Relaxed structures: SnGe5

Hydrostatic pressure was applied to SnGe5. The atoms and the lattice relaxed at each pressure.

SnGe5 (P3m1), at 1.5 GPa, relaxed in PBE (GPAW):
{"group": "P3m1", "cell": {"a": 4.148, "c": 10.183}, "sites": [["Ge", "1a", 0, 0, 0.9879], ["Ge", "1b", "1/3", "2/3", 0.3468], ["Ge", "1b", "1/3", "2/3", 0.5894], ["Ge", "1c", "2/3", "1/3", 0.6665], ["Ge", "1c", "2/3", "1/3", 0.9104], ["Sn", "1a", 0, 0, 0.249]]}

SnGe5 (P3m1), at 3 GPa, relaxed in PBE (GPAW):
{"group": "P3m1", "cell": {"a": 4.115, "c": 10.105}, "sites": [["Ge", "1a", 0, 0, 0.9878], ["Ge", "1b", "1/3", "2/3", 0.3469], ["Ge", "1b", "1/3", "2/3", 0.5897], ["Ge", "1c", "2/3", "1/3", 0.6665], ["Ge", "1c", "2/3", "1/3", 0.9105], ["Sn", "1a", 0, 0, 0.2487]]}

SnGe5 (P3m1), at 6 GPa, relaxed in PBE (GPAW):
{"group": "P3m1", "cell": {"a": 4.06, "c": 9.972}, "sites": [["Ge", "1a", 0, 0, 0.9875], ["Ge", "1b", "1/3", "2/3", 0.3473], ["Ge", "1b", "1/3", "2/3", 0.5901], ["Ge", "1c", "2/3", "1/3", 0.6664], ["Ge", "1c", "2/3", "1/3", 0.9106], ["Sn", "1a", 0, 0, 0.2482]]}
